Crystal record: YTaO4 (Pmn21)

YTaO4 was built from ScTaO4 (Pmn21; itself made from TiO2 by substitution) by replacing Sc by Y.

PBEsol: plane-wave DFT, gave the structure
SevenNet-l3i5: machine-learned potential, relaxed for itself
r2SCAN: meta-GGA DFT, relaxed for itself

Computing times, on virtual CPUs of a shared Intel Xeon (Granite Rapids) server
Method | k-points | One run
PBEsol | 6×4×3 | 90 s on 1 CPU
r2SCAN | 6×4×3 | 56 s on 1 CPU
SevenNet-l3i5 | n/a | under 1 s on 1 CPU
One run is the wall time to compute the 12-atom cell from scratch, at fixed geometry with those k-points, plus any analysis of its bands, orbitals and charges, which differs between methods.

The relaxed crystal lies within 0.1 Å of the higher symmetry Imm2. In a test of crystals so near a higher symmetry, about one in twenty had stopped over 1 meV per atom short of its minimum. A review of the runs doubts the harmonic-mean electron mass from r2SCAN, as the result may have an error that comes from the set-up or the analysis.

Band gap (eV): PBEsol gives 4.42, r2SCAN gives 4.97
Formation energy (eV/atom): PBEsol gives −3.146, SevenNet-l3i5 gives −3.125, r2SCAN gives −3.346
Volume per atom (Å³): PBEsol gives 21.70, SevenNet-l3i5 gives 22.42, r2SCAN gives 21.90
Bulk modulus (GPa): PBEsol gives 104, SevenNet-l3i5 gives 100
Harmonic-mean electron mass (m_e): PBEsol gives 0.978, r2SCAN gives 0.809
Shear modulus (GPa): PBEsol gives 18, SevenNet-l3i5 gives 18
Debye temperature from elasticity (K): PBEsol gives 250, SevenNet-l3i5 gives 253

In PBEsol the gap is indirect; the valence edge is mainly O p; the conduction edge is mainly Ta d and Y d.

A sample of this composition has been made, with a cell that fits P2/c (Lepple et al., 2020).

At 0 K, PBEsol finds no imaginary vibration at the zone centre.

data_YTaO4
_symmetry_space_group_name_H-M 'Pmn21'
_symmetry_Int_Tables_number 31
_cell_length_a 3.985
_cell_length_b 6.556
_cell_length_c 9.967
_cell_angle_alpha 90
_cell_angle_beta 90
_cell_angle_gamma 90
loop_
_atom_site_label
_atom_site_fract_x
_atom_site_fract_y
_atom_site_fract_z
O1 0 0.2508 0.0628
O2 0 0.0138 0.7648
O3 0 0.4809 0.7628
O4 0 0.7512 0.4027
Y1 0 0.7485 0.6417
Ta1 0 0.2484 0.8652

Y has 5 O at 2.13 to 2.38 Å; Ta has 5 O at 1.83 to 2.03 Å.